Relaxed structures: ScGaAlN3

Shear strain was applied to ScGaAlN3 between [0001] and [11-20]. The strain is the decrease of the right angle between them, in hundredths of a radian. Only the atoms relaxed in the strained cells.

ScGaAlN3 (P3m1), +1.8% shear strain between [0001] and [11-20], relaxed in PBEsol (VASP):
6
Lattice="0.0136 1.5113 -2.6177 0.0136 1.5113 2.6177 7.3198 0.0659 0" pbc="T T T"
Ga 2.423 1.538 -0.872
N 6.229 1.563 -0.873
N 3.588 0.045 -0.001
Al 0.057 3.019 0
N 1.173 1.506 0.873
Sc 4.912 1.562 0.872

ScGaAlN3 (P3m1), +1.8% shear strain between [0001] and [11-20], relaxed in r2SCAN+rVV10 (VASP):
6
Lattice="0.0136 1.5109 -2.6169 0.0136 1.5109 2.6169 7.3331 0.0659 0" pbc="T T T"
Ga 2.421 1.54 -0.873
N 6.251 1.562 -0.872
N 3.585 0.043 -0.001
Al 0.062 3.018 0.001
N 1.174 1.507 0.872
Sc 4.922 1.56 0.872

ScGaAlN3 (P3m1), +1.8% shear strain between [0001] and [11-20], relaxed in LDA (SIESTA):
6
Lattice="0.0135 1.5029 -2.6031 0.0135 1.5029 2.6031 7.2703 0.0655 0" pbc="T T T"
Ga 2.408 1.529 -0.867
N 6.182 1.555 -0.868
N 3.572 0.044 -0.001
Al 0.054 3.003 0.001
N 1.161 1.497 0.868
Sc 4.88 1.553 0.867

ScGaAlN3 (P3m1), +3.6% shear strain between [0001] and [11-20], relaxed in PBEsol (VASP):
6
Lattice="0.0272 1.5113 -2.6177 0.0272 1.5113 2.6177 7.3198 0.1318 0" pbc="T T T"
Ga 2.439 1.567 -0.871
N 6.241 1.615 -0.873
N 3.589 0.09 -0.003
Al 0.085 3.015 0.002
N 1.183 1.499 0.874
Sc 4.927 1.612 0.871

ScGaAlN3 (P3m1), +3.6% shear strain between [0001] and [11-20], relaxed in r2SCAN+rVV10 (VASP):
6
Lattice="0.0273 1.5109 -2.6169 0.0273 1.5109 2.6169 7.3331 0.1317 0" pbc="T T T"
Ga 2.436 1.571 -0.872
N 6.263 1.612 -0.872
N 3.585 0.086 -0.002
Al 0.091 3.015 0.002
N 1.184 1.503 0.872
Sc 4.937 1.608 0.872

ScGaAlN3 (P3m1), +3.6% shear strain between [0001] and [11-20], relaxed in LDA (SIESTA):
6
Lattice="0.027 1.5029 -2.6031 0.027 1.5029 2.6031 7.2703 0.131 0" pbc="T T T"
Ga 2.423 1.557 -0.866
N 6.194 1.606 -0.868
N 3.573 0.089 -0.003
Al 0.082 3 0.002
N 1.172 1.49 0.869
Sc 4.895 1.603 0.866

ScGaAlN3 (P3m1), +5.4% shear strain between [0001] and [11-20], relaxed in PBEsol (VASP):
6
Lattice="0.0408 1.5113 -2.6177 0.0408 1.5113 2.6177 7.3198 0.1976 0" pbc="T T T"
Ga 2.456 1.601 -0.867
N 6.252 1.665 -0.874
N 3.589 0.135 -0.006
Al 0.113 3.01 0.004
N 1.19 1.489 0.875
Sc 4.944 1.662 0.868

ScGaAlN3 (P3m1), +5.4% shear strain between [0001] and [11-20], relaxed in LDA (GPAW):
6
Lattice="0.0405 1.5008 -2.5994 0.0405 1.5008 2.5994 7.2659 0.1963 0" pbc="T T T"
Ga 2.435 1.576 -0.866
N 6.202 1.654 -0.866
N 3.579 0.12 -0.003
Al 0.105 2.996 0.003
N 1.181 1.506 0.866
Sc 4.906 1.643 0.866

ScGaAlN3 (P3m1), +5.4% shear strain between [0001] and [11-20], relaxed in r2SCAN+rVV10 (VASP):
6
Lattice="0.0409 1.5109 -2.6169 0.0409 1.5109 2.6169 7.3331 0.1976 0" pbc="T T T"
Ga 2.454 1.608 -0.862
N 6.274 1.662 -0.874
N 3.585 0.13 -0.005
Al 0.12 3.01 0.003
N 1.191 1.492 0.868
Sc 4.954 1.657 0.87
